Crystal record: V4Ni3Co (P4/mmm)

This crystal was derived from V4Ru3Co (P4/mmm) by replacing Ru by Ni.

Structure relaxed by PBEsol in the program Quantum ESPRESSO. Relaxed separately: the machine-learned potential SevenNet-0.

Computing times, on virtual CPUs of a shared Intel Xeon server
Method | k-points | One run
PBEsol (Quantum ESPRESSO) | 13×13×4 | 2.3 min on 8 CPUs
r2SCAN (VASP) | 13×13×4 | not given
SevenNet-0 | n/a | under 1 s on 1 CPU
One run is the wall time to compute the 8-atom cell from scratch, at fixed geometry with those k-points, plus any analysis of its bands, orbitals and charges, which differs between methods.

A machine-learned potential finds that this structure, once disturbed, distorts and gains at least 129 meV per atom. The properties listed below are for a state with no moment on Co or Ni. The density of states is a broadened average over interpolated bands, and can be 20% or more from the value at the Fermi level itself.

data_V4Ni3Co
_symmetry_space_group_name_H-M 'P4/mmm'
_symmetry_Int_Tables_number 123
_cell_length_a 3.058
_cell_length_b 3.058
_cell_length_c 9.949
_cell_angle_alpha 90
_cell_angle_beta 90
_cell_angle_gamma 90
loop_
_atom_site_label
_atom_site_fract_x
_atom_site_fract_y
_atom_site_fract_z
V1 0 0 0.1231
V2 0 0 0.3747
Co1 0.5 0.5 0
Ni1 0.5 0.5 0.5
Ni2 0.5 0.5 0.251

At 0 K, SevenNet-0 finds it unstable against strain.

Formation energy (eV/atom): PBEsol gives −0.044, SevenNet-0 gives −0.086
Volume per atom (Å³): PBEsol gives 11.63, SevenNet-0 gives 12.40
Density of states at E_F (states/eV per atom): PBEsol gives 1.44

It has no band gap in PBEsol, and the states at the Fermi level are mainly V d and Ni d.